Relaxed structures: Sn2Ge2S4TeSe3

Biaxial strain was applied to a sheet of Sn2Ge2S4TeSe3 in its plane. Positive strain is tensile. Only the atoms relaxed in the strained cells.

A sheet of Sn2Ge2S4TeSe3, relaxed in PBEsol (GPAW) (doubtful: the k-mesh, or the interpolation on it, may be too coarse):
12
Lattice="0 -7.1533 0 6.3512 3.5766 0 0 0 16.0676" pbc="T T F"
Te 6.257 1.788 6.263
Se 6.283 -1.788 6.525
Se 3.195 -3.582 6.572
Se 3.195 0.005 6.572
Ge 4.244 -1.788 8.072
Ge 4.217 1.788 8.082
Sn 1.085 -3.58 8.197
Sn 1.085 0.003 8.197
S 5.197 -3.58 9.486
S 5.197 0.004 9.486
S 2.251 -5.365 9.59
S 2.252 -1.788 9.587

A sheet of Sn2Ge2S4TeSe3, -1.6% biaxial strain in its plane, relaxed in PBEsol (GPAW) (doubtful: the k-mesh, or the interpolation on it, may be too coarse):
12
Lattice="0 -7.0378 0 6.2493 3.5189 0 0 0 16.0676" pbc="T T F"
Te 6.168 1.759 6.237
Se 6.179 -1.759 6.506
Se 3.139 -3.528 6.558
Se 3.139 0.009 6.558
Ge 4.172 -1.759 8.071
Ge 4.153 1.759 8.082
Sn 1.064 -3.521 8.199
Sn 1.064 0.002 8.199
S 5.113 -3.519 9.502
S 5.113 0 9.502
S 2.223 -5.278 9.608
S 2.22 -1.759 9.607

A sheet of Sn2Ge2S4TeSe3, -0.8% biaxial strain in its plane, relaxed in PBEsol (GPAW) (doubtful: the k-mesh, or the interpolation on it, may be too coarse):
12
Lattice="0 -7.095 0 6.3001 3.5475 0 0 0 16.0676" pbc="T T F"
Te 6.211 1.774 6.251
Se 6.231 -1.774 6.516
Se 3.167 -3.554 6.565
Se 3.167 0.007 6.565
Ge 4.208 -1.774 8.071
Ge 4.185 1.774 8.082
Sn 1.074 -3.55 8.198
Sn 1.074 0.002 8.198
S 5.154 -3.55 9.494
S 5.154 0.002 9.494
S 2.237 -5.321 9.599
S 2.238 -1.774 9.596

A sheet of Sn2Ge2S4TeSe3, +0.8% biaxial strain in its plane, relaxed in PBEsol (GPAW) (doubtful: the k-mesh, or the interpolation on it, may be too coarse):
12
Lattice="0 -7.2095 0 6.4017 3.6047 0 0 0 16.0676" pbc="T T F"
Te 6.304 1.802 6.274
Se 6.334 -1.802 6.535
Se 3.224 -3.609 6.579
Se 3.224 0.004 6.579
Ge 4.278 -1.802 8.074
Ge 4.249 1.802 8.082
Sn 1.095 -3.609 8.195
Sn 1.095 0.004 8.195
S 5.24 -3.609 9.479
S 5.24 0.004 9.479
S 2.265 -5.407 9.581
S 2.266 -1.802 9.576

A sheet of Sn2Ge2S4TeSe3, +1.6% biaxial strain in its plane, relaxed in PBEsol (GPAW) (doubtful: the k-mesh, or the interpolation on it, may be too coarse):
12
Lattice="0 -7.2667 0 6.4525 3.6333 0 0 0 16.0676" pbc="T T F"
Te 6.36 1.817 6.295
Se 3.262 -3.625 6.587
Se 6.367 -1.817 6.556
Se 3.262 -0.008 6.587
Ge 4.312 -1.817 8.085
Ge 4.28 1.817 8.081
Sn 1.101 -3.64 8.182
Sn 1.101 0.007 8.182
S 5.276 -3.623 9.476
S 5.276 -0.01 9.476
S 2.276 -5.45 9.564
S 2.295 -1.817 9.558
